Relaxed structures: MoSe2

In MoSe2, one Mo atom in 8 was replaced by Ga or Ru. All runs used one cell of 24 atoms, in which the atoms and the lattice relaxed.

MoSe2 (P63/mmc), relaxed in r2SCAN+D3(BJ)-ATM:
{"group": "P6_3/mmc", "cell": {"a": 3.306, "c": 13.156}, "sites": [["Mo", "2d", "1/3", "2/3", 0.75], ["Se", "4f", "1/3", "2/3", 0.1242]]}

Ga substituting for Mo in MoSe2 (P63/mmc), 1 in 8, spin-polarized, relaxed in r2SCAN+D3(BJ):
{"group": "P-6m2", "cell": {"a": 6.704, "c": 12.874}, "sites": [["Ga", "1a", 0, 0, 0], ["Mo", "1f", "2/3", "1/3", 0.5], ["Mo", "3j", 0.0037, 0.5019, 0], ["Mo", "3k", 0.1667, 0.3335, 0.5], ["Se", "2g", 0, 0, 0.3728], ["Se", "2i", "2/3", "1/3", 0.126], ["Se", "6n", 0, 0.5, 0.3727], ["Se", "6n", 0.1696, 0.3392, 0.1279]]}

Ga substituting for Mo in MoSe2 (P63/mmc), 1 in 8, spin-polarized, relaxed in rVV10:
{"group": "P-6m2", "cell": {"a": 6.825, "c": 12.961}, "sites": [["Ga", "1a", 0, 0, 0], ["Mo", "1f", "2/3", "1/3", 0.5], ["Mo", "3j", 0.0044, 0.5022, 0], ["Mo", "3k", 0.1667, 0.3334, 0.5], ["Se", "2g", 0, 0, 0.3714], ["Se", "2i", "2/3", "1/3", 0.1271], ["Se", "6n", 0.1705, 0.341, 0.1298], ["Se", "6n", 0.5, 0, 0.3713]]}

Ga substituting for Mo in MoSe2 (P63/mmc), 1 in 8, spin-polarized, relaxed in r2SCAN+D3(BJ)-ATM:
{"group": "P-6m2", "cell": {"a": 6.715, "c": 13.0}, "sites": [["Ga", "1a", 0, 0, 0], ["Mo", "1f", "2/3", "1/3", 0.5], ["Mo", "3j", 0.0038, 0.5019, 0], ["Mo", "3k", 0.1667, 0.3334, 0.5], ["Se", "2g", 0, 0, 0.374], ["Se", "2i", "2/3", "1/3", 0.1247], ["Se", "6n", 0, 0.5, 0.3739], ["Se", "6n", 0.1696, 0.3393, 0.1266]]}

Ru substituting for Mo in MoSe2 (P63/mmc), 1 in 8, spin-polarized, relaxed in r2SCAN+D3(BJ):
{"group": "P-6m2", "cell": {"a": 6.63, "c": 12.921}, "sites": [["Mo", "1f", "2/3", "1/3", 0.5], ["Mo", "3j", 0.5006, 0.0013, 0], ["Mo", "3k", 0.1667, 0.3334, 0.5], ["Ru", "1a", 0, 0, 0], ["Se", "2g", 0, 0, 0.3724], ["Se", "2i", "2/3", "1/3", 0.128], ["Se", "6n", 0.0002, 0.5001, 0.3722], ["Se", "6n", 0.1649, 0.3297, 0.1261]]}

Ru substituting for Mo in MoSe2 (P63/mmc), 1 in 8, spin-polarized, relaxed in rVV10 (doubtful):
{"group": "P-6m2", "cell": {"a": 6.752, "c": 13.021}, "sites": [["Mo", "1f", "2/3", "1/3", 0.5], ["Mo", "3j", 0.5032, 0.0064, 0], ["Mo", "3k", 0.1665, 0.333, 0.5], ["Ru", "1a", 0, 0, 0], ["Se", "2g", 0, 0, 0.3709], ["Se", "2i", "2/3", "1/3", 0.1309], ["Se", "6n", 0.0003, 0.5002, 0.3709], ["Se", "6n", 0.1649, 0.3298, 0.1263]]}

Ru substituting for Mo in MoSe2 (P63/mmc), 1 in 8, spin-polarized, relaxed in r2SCAN+D3(BJ)-ATM:
{"group": "P-6m2", "cell": {"a": 6.642, "c": 13.059}, "sites": [["Mo", "1f", "2/3", "1/3", 0.5], ["Mo", "3j", 0.5008, 0.0017, 0], ["Mo", "3k", 0.1667, 0.3334, 0.5], ["Ru", "1a", 0, 0, 0], ["Se", "2g", 0, 0, 0.3737], ["Se", "2i", "2/3", "1/3", 0.1268], ["Se", "6n", 0.0002, 0.5001, 0.3735], ["Se", "6n", 0.1649, 0.3297, 0.1247]]}
